Relaxed structures: PdNiGe

In PdNiGe, every Ge atom was replaced by In or Sn. Each began in the structure of PdNiGe, and the atoms and the lattice relaxed within its symmetry.

PdNiGe (P4/nmm), relaxed in r2SCAN-L (VASP):
{"group": "P4/nmm", "origin": 2, "cell": {"a": 3.636, "c": 6.254}, "sites": [["Ge", "2c", 0.25, 0.25, 0.2435], ["Ni", "2a", 0.25, 0.75, 0], ["Pd", "2c", 0.25, 0.25, 0.6401]]}

PdNiIn (P4/nmm), unstable to distortion according to a learned potential, relaxed in r2SCAN (our DFT code):
{"group": "P4/nmm", "origin": 2, "cell": {"a": 3.862, "c": 6.389}, "sites": [["In", "2c", 0.25, 0.25, 0.2826], ["Ni", "2a", 0.25, 0.75, 0], ["Pd", "2c", 0.25, 0.25, 0.7068]]}

PdNiIn (P4/nmm), unstable to distortion according to a learned potential, relaxed in r2SCAN-L (VASP):
{"group": "P4/nmm", "origin": 2, "cell": {"a": 3.899, "c": 6.419}, "sites": [["In", "2c", 0.25, 0.25, 0.2822], ["Ni", "2a", 0.25, 0.75, 0], ["Pd", "2c", 0.25, 0.25, 0.7079]]}

PdNiIn (P4/nmm), unstable to distortion according to a learned potential, relaxed in HSE06 (our DFT code):
{"group": "P4/nmm", "origin": 2, "cell": {"a": 3.859, "c": 6.409}, "sites": [["In", "2c", 0.25, 0.25, 0.2718], ["Ni", "2a", 0.25, 0.75, 0], ["Pd", "2c", 0.25, 0.25, 0.6928]]}

PdNiSn (P4/nmm), unstable to distortion according to a learned potential, relaxed in AM05 (VASP):
{"group": "P4/nmm", "origin": 2, "cell": {"a": 3.791, "c": 6.485}, "sites": [["Ni", "2a", 0.25, 0.75, 0], ["Pd", "2c", 0.25, 0.25, 0.6649], ["Sn", "2c", 0.25, 0.25, 0.2585]]}

PdNiSn (P4/nmm), unstable to distortion according to a learned potential, relaxed in r2SCAN-L (VASP):
{"group": "P4/nmm", "origin": 2, "cell": {"a": 3.849, "c": 6.576}, "sites": [["Ni", "2a", 0.25, 0.75, 0], ["Pd", "2c", 0.25, 0.25, 0.6637], ["Sn", "2c", 0.25, 0.25, 0.2563]]}

PdNiSn (P4/nmm), unstable to distortion according to a learned potential, relaxed in HISS (our DFT code):
{"group": "P4/nmm", "origin": 2, "cell": {"a": 3.766, "c": 6.589}, "sites": [["Ni", "2a", 0.25, 0.75, 0], ["Pd", "2c", 0.25, 0.25, 0.6505], ["Sn", "2c", 0.25, 0.25, 0.2501]]}

PdNiIn (P4/nmm), held on the lattice of PdNiGe, relaxed in r2SCAN (our DFT code):
{"group": "P4/nmm", "origin": 2, "cell": {"a": 3.611, "c": 6.211}, "sites": [["In", "2c", 0.25, 0.25, 0.2806], ["Ni", "2a", 0.25, 0.75, 0], ["Pd", "2c", 0.25, 0.25, 0.6884]]}

PdNiIn (P4/nmm), held on the lattice of PdNiGe, relaxed in PBEsol (our DFT code):
{"group": "P4/nmm", "origin": 2, "cell": {"a": 3.584, "c": 6.203}, "sites": [["In", "2c", 0.25, 0.25, 0.2822], ["Ni", "2a", 0.25, 0.75, 0], ["Pd", "2c", 0.25, 0.25, 0.6892]]}

PdNiIn (P4/nmm), held on the lattice of PdNiGe, relaxed in r2SCAN-L (VASP):
{"group": "P4/nmm", "origin": 2, "cell": {"a": 3.636, "c": 6.254}, "sites": [["In", "2c", 0.25, 0.25, 0.2807], ["Ni", "2a", 0.25, 0.75, 0], ["Pd", "2c", 0.25, 0.25, 0.689]]}

PdNiIn (P4/nmm), held on the lattice of PdNiGe, relaxed in HSE06 (our DFT code):
{"group": "P4/nmm", "origin": 2, "cell": {"a": 3.593, "c": 6.219}, "sites": [["In", "2c", 0.25, 0.25, 0.2723], ["Ni", "2a", 0.25, 0.75, 0], ["Pd", "2c", 0.25, 0.25, 0.6768]]}
